Crystal record: Sc2Rh4ZnGe (R-3m)

This crystal was built from Sc2Rh4ZnSn (R-3m) by replacing Sn by Ge.

How was it computed?
We optimised the atoms and lattice with plane-wave r2SCAN in our DFT code, keeping the symmetry. For comparison we relaxed it with the hybrid HSE06 (our DFT code), PBEsol (our DFT code) and the machine-learned potential PET-OMat-S.

Computing times, on virtual CPUs of a shared AMD EPYC server
Method | k-points | One run
r2SCAN (our DFT code) | 10×10×10 | 90 s on 1 CPU
PBEsol (our DFT code) | 10×10×10 | 52 s on 1 CPU
MS-B86bl (VASP) | 10×10×10 | not given
r2SCAN+rVV10 (our DFT code) | 10×10×10 | 71 s on 1 CPU
HSE06 (our DFT code) | 8×8×8 | 53 s on 8 CPUs
HSEsol (our DFT code) | 8×8×8 | 54 s on 8 CPUs
PET-OMat-S | n/a | under 1 s on 1 CPU
One run is the wall time to compute the 8-atom cell from scratch, at fixed geometry with those k-points, plus any analysis of its bands, orbitals and charges, which differs between methods.

HSE06 tends to make a metal's bands too wide and its moments too large, so a GGA is often nearer to measurement. The density of states is a broadened average over interpolated bands, and can be 20% or more from the value at the Fermi level itself.

What does the calculation predict?
Property | Method and value
Formation energy (eV/atom) | r2SCAN gives −0.930, HSE06 gives −1.118, PBEsol gives −0.880, PET-OMat-S gives −0.848
Volume per atom (Å³) | r2SCAN gives 14.73, HSE06 gives 14.69, PBEsol gives 14.48, PET-OMat-S gives 15.14
Bulk modulus (GPa) | r2SCAN gives 180, PBEsol gives 184, PET-OMat-S gives 159
Density of states at E_F (states/eV per atom) | r2SCAN gives 0.14, HSE06 gives 0.11, PBEsol gives 0.14
Shear modulus (GPa) | r2SCAN gives 84, PBEsol gives 84, PET-OMat-S gives 70
Debye temperature from elasticity (K) | r2SCAN gives 413, PBEsol gives 413, PET-OMat-S gives 379
Highest phonon at Γ (cm⁻¹) | PBEsol gives 275, PET-OMat-S gives 256

It has no band gap in r2SCAN, and the states at the Fermi level are mainly Rh d and Sc d. It has none in HSE06 or HSEsol either.

What is known of its stability?
At 0 K, PBEsol finds no imaginary vibration at the zone centre.

Where are the atoms?
The crystal is trigonal, R-3m (No. 166, hexagonal axes), with a = 4.369 Å, c = 21.382 Å. Its sites are Sc 6c (0, 0, 0.2519); Zn 3a (0, 0, 0); Rh 6c (0, 0, 0.1268), 6c (0, 0, 0.3768); Ge 3b (0, 0, 1/2).